Relaxed structures: TiNbMo14

A uniaxial stress strained TiNbMo14 along [001]. Positive strain is tensile. Indices refer to the conventional cell of the ordered crystal (Cmmm). The atoms and the rest of the lattice relaxed, so that the only stress is the imposed one.

TiNbMo14 (Cmmm), relaxed in PBEsol (VASP):
{"group": "Cmmm", "cell": {"a": 6.279, "b": 8.885, "c": 8.864}, "sites": [["Mo", "2c", 0, 0.5, 0.5], ["Mo", "2d", 0, 0, 0.5], ["Mo", "4e", 0.25, 0.25, 0], ["Mo", "4f", 0.25, 0.25, 0.5], ["Mo", "8n", 0, 0.2487, 0.2502], ["Mo", "8o", 0.2494, 0, 0.254], ["Nb", "2b", 0, 0.5, 0], ["Ti", "2a", 0, 0, 0]]}

TiNbMo14 (Cmmm), -1.5% uniaxial strain along [001], relaxed in r2SCAN (VASP):
{"group": "Cmmm", "cell": {"a": 6.346, "b": 9.019, "c": 8.794}, "sites": [["Mo", "2c", 0, 0.5, 0.5], ["Mo", "2d", 0, 0, 0.5], ["Mo", "4e", 0.25, 0.25, 0], ["Mo", "4f", 0.25, 0.25, 0.5], ["Mo", "8n", 0, 0.2486, 0.25], ["Mo", "8o", 0.2495, 0, 0.2543], ["Nb", "2b", 0, 0.5, 0], ["Ti", "2a", 0, 0, 0]]}

TiNbMo14 (Cmmm), -1.5% uniaxial strain along [001], relaxed in PBEsol (VASP):
{"group": "Cmmm", "cell": {"a": 6.296, "b": 8.949, "c": 8.731}, "sites": [["Mo", "2c", 0, 0.5, 0.5], ["Mo", "2d", 0, 0, 0.5], ["Mo", "4e", 0.25, 0.25, 0], ["Mo", "4f", 0.25, 0.25, 0.5], ["Mo", "8n", 0, 0.2487, 0.25], ["Mo", "8o", 0.2494, 0, 0.2538], ["Nb", "2b", 0, 0.5, 0], ["Ti", "2a", 0, 0, 0]]}

TiNbMo14 (Cmmm), +1.5% uniaxial strain along [001], relaxed in r2SCAN (VASP):
{"group": "Cmmm", "cell": {"a": 6.313, "b": 8.895, "c": 9.062}, "sites": [["Mo", "2c", 0, 0.5, 0.5], ["Mo", "2d", 0, 0, 0.5], ["Mo", "4e", 0.25, 0.25, 0], ["Mo", "4f", 0.25, 0.25, 0.5], ["Mo", "8n", 0, 0.2486, 0.2504], ["Mo", "8o", 0.2496, 0, 0.2548], ["Nb", "2b", 0, 0.5, 0], ["Ti", "2a", 0, 0, 0]]}

TiNbMo14 (Cmmm), +1.5% uniaxial strain along [001], relaxed in PBEsol (VASP):
{"group": "Cmmm", "cell": {"a": 6.263, "b": 8.822, "c": 8.996}, "sites": [["Mo", "2c", 0, 0.5, 0.5], ["Mo", "2d", 0, 0, 0.5], ["Mo", "4e", 0.25, 0.25, 0], ["Mo", "4f", 0.25, 0.25, 0.5], ["Mo", "8n", 0, 0.2488, 0.2504], ["Mo", "8o", 0.2495, 0, 0.2542], ["Nb", "2b", 0, 0.5, 0], ["Ti", "2a", 0, 0, 0]]}

TiNbMo14 (Cmmm), +3% uniaxial strain along [001], relaxed in r2SCAN (VASP):
{"group": "Cmmm", "cell": {"a": 6.299, "b": 8.837, "c": 9.196}, "sites": [["Mo", "2c", 0, 0.5, 0.5], ["Mo", "2d", 0, 0, 0.5], ["Mo", "4e", 0.25, 0.25, 0], ["Mo", "4f", 0.25, 0.25, 0.5], ["Mo", "8n", 0, 0.2487, 0.2506], ["Mo", "8o", 0.2497, 0, 0.255], ["Nb", "2b", 0, 0.5, 0], ["Ti", "2a", 0, 0, 0]]}

TiNbMo14 (Cmmm), +3% uniaxial strain along [001], relaxed in PBEsol (VASP):
{"group": "Cmmm", "cell": {"a": 6.247, "b": 8.766, "c": 9.129}, "sites": [["Mo", "2c", 0, 0.5, 0.5], ["Mo", "2d", 0, 0, 0.5], ["Mo", "4e", 0.25, 0.25, 0], ["Mo", "4f", 0.25, 0.25, 0.5], ["Mo", "8n", 0, 0.2488, 0.2506], ["Mo", "8o", 0.2496, 0, 0.2544], ["Nb", "2b", 0, 0.5, 0], ["Ti", "2a", 0, 0, 0]]}

TiNbMo14 (Cmmm), +3% uniaxial strain along [001], other dimensions held, relaxed in r2SCAN (VASP):
{"group": "Cmmm", "cell": {"a": 6.329, "b": 8.956, "c": 9.196}, "sites": [["Mo", "2c", 0, 0.5, 0.5], ["Mo", "2d", 0, 0, 0.5], ["Mo", "4e", 0.25, 0.25, 0], ["Mo", "4f", 0.25, 0.25, 0.5], ["Mo", "8n", 0, 0.2486, 0.2507], ["Mo", "8o", 0.2497, 0, 0.2553], ["Nb", "2b", 0, 0.5, 0], ["Ti", "2a", 0, 0, 0]]}

TiNbMo14 (Cmmm), +3% uniaxial strain along [001], other dimensions held, relaxed in PBEsol (VASP):
{"group": "Cmmm", "cell": {"a": 6.279, "b": 8.885, "c": 9.129}, "sites": [["Mo", "2c", 0, 0.5, 0.5], ["Mo", "2d", 0, 0, 0.5], ["Mo", "4e", 0.25, 0.25, 0], ["Mo", "4f", 0.25, 0.25, 0.5], ["Mo", "8n", 0, 0.2488, 0.2507], ["Mo", "8o", 0.2496, 0, 0.2548], ["Nb", "2b", 0, 0.5, 0], ["Ti", "2a", 0, 0, 0]]}
